Relaxed structures: TaMo3Se8

In a sheet of TaMo3Se8, every Se atom was replaced by S or Te. Each began in the structure of TaMo3Se8, and the atoms and the in-plane lattice relaxed within its symmetry.

A sheet of TaMo3Se8, relaxed in PBEsol+SOC (our DFT code):
12
Lattice="3.306 0 0 0 11.4607 0 0 0 16.3996" pbc="T T F"
Se 1.653 4.824 6.514
Se 0 7.657 6.542
Se 1.653 10.477 6.546
Se 0 1.868 6.552
Mo 1.653 0.903 8.204
Ta 0 3.847 8.204
Mo 1.653 6.729 8.204
Mo 0 9.542 8.204
Se 0 1.868 9.855
Se 1.653 4.824 9.893
Se 0 7.657 9.865
Se 1.653 10.477 9.861

A sheet of TaMo3S8, relaxed in r2SCAN (our DFT code):
12
Lattice="3.2368 0 0 0 11.2059 0 0 0 16.1911" pbc="T T F"
S 1.618 4.718 6.541
S 0 1.825 6.565
S 0 7.489 6.554
S 1.618 10.242 6.56
Mo 1.618 0.883 8.096
Ta 0 3.765 8.096
Mo 1.618 6.582 8.096
Mo 0 9.326 8.096
S 0 1.825 9.626
S 1.618 4.718 9.65
S 0 7.489 9.637
S 1.618 10.242 9.631

A sheet of TaMo3S8, relaxed in PBEsol (GPAW):
12
Lattice="3.1955 0 0 0 11.0583 0 0 0 16.1911" pbc="T T F"
S 1.598 4.663 6.532
S 0 7.391 6.546
S 0 1.794 6.557
S 1.598 10.105 6.554
Mo 1.598 0.872 8.096
Ta 0 3.713 8.096
Mo 1.598 6.496 8.096
Mo 0 9.204 8.096
S 0 1.794 9.634
S 0 7.391 9.645
S 1.598 10.105 9.637
S 1.598 4.663 9.659

A sheet of TaMo3S8, relaxed in PBEsol+SOC (our DFT code):
12
Lattice="3.1934 0 0 0 11.0601 0 0 0 16.1911" pbc="T T F"
S 1.597 4.662 6.535
S 0 7.392 6.547
S 0 1.796 6.559
S 1.597 10.107 6.555
Mo 1.597 0.873 8.096
Ta 0 3.713 8.096
Mo 1.597 6.497 8.096
Mo 0 9.205 8.096
S 0 1.796 9.633
S 0 7.392 9.644
S 1.597 10.107 9.637
S 1.597 4.662 9.657

A sheet of TaMo3Te8, relaxed in r2SCAN (our DFT code):
12
Lattice="3.5893 0 0 0 12.4533 0 0 0 16.6844" pbc="T T F"
Te 1.795 5.241 6.499
Te 1.795 11.383 6.546
Te 0 2.039 6.566
Te 0 8.316 6.555
Mo 1.795 0.964 8.342
Ta 0 4.198 8.342
Mo 1.795 7.301 8.342
Mo 0 10.377 8.342
Te 0 2.039 10.118
Te 0 8.316 10.129
Te 1.795 11.383 10.139
Te 1.795 5.241 10.185

A sheet of TaMo3Te8, relaxed in PBEsol (GPAW):
12
Lattice="3.5038 0 0 0 12.1604 0 0 0 16.6844" pbc="T T F"
Te 0 1.99 6.545
Te 1.752 5.118 6.473
Te 0 8.118 6.543
Te 1.752 11.119 6.53
Mo 1.752 0.95 8.342
Ta 0 4.094 8.342
Mo 1.752 7.12 8.342
Mo 0 10.135 8.342
Te 0 1.99 10.139
Te 0 8.118 10.142
Te 1.752 5.118 10.212
Te 1.752 11.119 10.155

A sheet of TaMo3Te8, relaxed in PBEsol+SOC (our DFT code):
12
Lattice="3.5113 0 0 0 12.1827 0 0 0 16.6844" pbc="T T F"
Te 0 1.996 6.544
Te 1.756 5.124 6.473
Te 0 8.132 6.541
Te 1.756 11.141 6.527
Mo 1.756 0.952 8.342
Ta 0 4.1 8.342
Mo 1.756 7.134 8.342
Mo 0 10.154 8.342
Te 0 1.996 10.14
Te 0 8.132 10.144
Te 1.756 5.124 10.211
Te 1.756 11.141 10.157

A sheet of TaMo3S8, held on the lattice of TaMo3Se8, relaxed in r2SCAN (our DFT code):
12
Lattice="3.3694 0 0 0 11.6622 0 0 0 16.3996" pbc="T T F"
S 0 1.904 6.712
S 1.685 4.907 6.689
S 0 7.792 6.706
S 1.685 10.661 6.711
Mo 1.685 0.921 8.204
Ta 0 3.913 8.204
Mo 1.685 6.85 8.204
Mo 0 9.705 8.204
S 0 1.904 9.695
S 1.685 4.907 9.718
S 0 7.792 9.701
S 1.685 10.661 9.696

A sheet of TaMo3S8, held on the lattice of TaMo3Se8, relaxed in PBEsol (GPAW):
12
Lattice="3.3058 0 0 0 11.4616 0 0 0 16.3996" pbc="T T F"
S 0 1.864 6.704
S 1.653 4.834 6.677
S 0 7.659 6.696
S 1.653 10.474 6.702
Mo 1.653 0.903 8.204
Ta 0 3.848 8.204
Mo 1.653 6.732 8.204
Mo 0 9.536 8.204
S 0 1.864 9.703
S 1.653 4.834 9.73
S 0 7.659 9.711
S 1.653 10.474 9.705

A sheet of TaMo3S8, held on the lattice of TaMo3Se8, relaxed in PBEsol+SOC (our DFT code):
12
Lattice="3.3052 0 0 0 11.4532 0 0 0 16.3996" pbc="T T F"
S 0 1.864 6.705
S 1.653 4.829 6.679
S 0 7.653 6.697
S 1.653 10.467 6.703
Mo 1.653 0.903 8.204
Ta 0 3.845 8.204
Mo 1.653 6.727 8.204
Mo 0 9.529 8.204
S 0 1.864 9.702
S 1.653 4.829 9.728
S 0 7.653 9.71
S 1.653 10.467 9.704
